Relaxed structures: Fe3Ge

The amount of Ag in Fe3Ge was varied, by putting it in place of one Fe atom (next to 4 Fe and 4 Ge) in cells of 32, 16 and 8 atoms. In each cell the atoms and the lattice relaxed.

Ag substituting for Fe (next to 4 Fe and 4 Ge) in Fe3Ge (Fm-3m), 4.17% Ag, spin-polarized, relaxed in PBEsol:
{"group": "F-43m", "cell": {"a": 11.35}, "sites": [["Ag", "4a", 0, 0, 0], ["Fe", "4b", 0, 0, 0.5], ["Fe", "4c", 0.25, 0.25, 0.25], ["Fe", "4d", 0.25, 0.25, 0.75], ["Fe", "16e", 0.1243, 0.1243, 0.6243], ["Fe", "16e", 0.1305, 0.1305, 0.1305], ["Fe", "24f", 0, 0, 0.249], ["Fe", "24g", 0.0001, 0.25, 0.75], ["Ge", "16e", 0.1237, 0.1237, 0.3763], ["Ge", "16e", 0.1302, 0.1302, 0.8698]]}

Ag substituting for Fe (next to 4 Fe and 4 Ge) in Fe3Ge (Fm-3m), 4.17% Ag, spin-polarized, relaxed in r2SCAN (doubtful):
{"group": "F-43m", "cell": {"a": 11.586}, "sites": [["Ag", "4a", 0, 0, 0], ["Fe", "4b", 0, 0, 0.5], ["Fe", "4c", 0.25, 0.25, 0.25], ["Fe", "4d", 0.25, 0.25, 0.75], ["Fe", "16e", 0.1247, 0.1247, 0.6247], ["Fe", "16e", 0.1301, 0.1301, 0.1301], ["Fe", "24f", 0, 0, 0.2494], ["Fe", "24g", 0.001, 0.25, 0.25], ["Ge", "16e", 0.1225, 0.1225, 0.3775], ["Ge", "16e", 0.1312, 0.1312, 0.8688]]}

Ag substituting for Fe (next to 4 Fe and 4 Ge) in Fe3Ge (Fm-3m), 8.33% Ag, spin-polarized, relaxed in PBEsol:
{"group": "P-43m", "cell": {"a": 5.714}, "sites": [["Ag", "1a", 0, 0, 0], ["Fe", "1b", 0.5, 0.5, 0.5], ["Fe", "3c", 0, 0.5, 0.5], ["Fe", "3d", 0, 0, 0.5], ["Fe", "4e", 0.2599, 0.2599, 0.7401], ["Ge", "4e", 0.2581, 0.2581, 0.2581]]}

Ag substituting for Fe (next to 4 Fe and 4 Ge) in Fe3Ge (Fm-3m), 8.33% Ag, spin-polarized, relaxed in r2SCAN (doubtful):
{"group": "P-43m", "cell": {"a": 5.844}, "sites": [["Ag", "1a", 0, 0, 0], ["Fe", "1b", 0.5, 0.5, 0.5], ["Fe", "3c", 0, 0.5, 0.5], ["Fe", "3d", 0, 0, 0.5], ["Fe", "4e", 0.2604, 0.2604, 0.7396], ["Ge", "4e", 0.2574, 0.2574, 0.2574]]}

Ag substituting for Fe (next to 4 Fe and 4 Ge) in Fe3Ge (Fm-3m), 16.7% Ag, spin-polarized, relaxed in PBEsol:
8
Lattice="2.7268 0 2.7268 2.7268 0 -2.7268 0 6.5567 0" pbc="T T T"
Fe 1.363 1.639 -1.363
Fe 1.363 4.917 -1.363
Ge 0 3.421 0
Fe 2.727 3.431 0
Fe 0 6.404 0
Ge 2.727 6.414 0
Ag 1.363 1.639 1.363
Fe 1.363 4.917 1.363

Ag substituting for Fe (next to 4 Fe and 4 Ge) in Fe3Ge (Fm-3m), 16.7% Ag, spin-polarized, relaxed in r2SCAN (doubtful):
8
Lattice="2.8258 0 2.8258 2.8258 0 -2.8258 0 6.564 0" pbc="T T T"
Fe 1.413 1.641 -1.413
Fe 1.413 4.923 -1.413
Ge 0 3.404 0
Fe 2.826 3.466 0
Fe 0 6.38 0
Ge 2.826 6.442 0
Ag 1.413 1.641 1.413
Fe 1.413 4.923 1.413
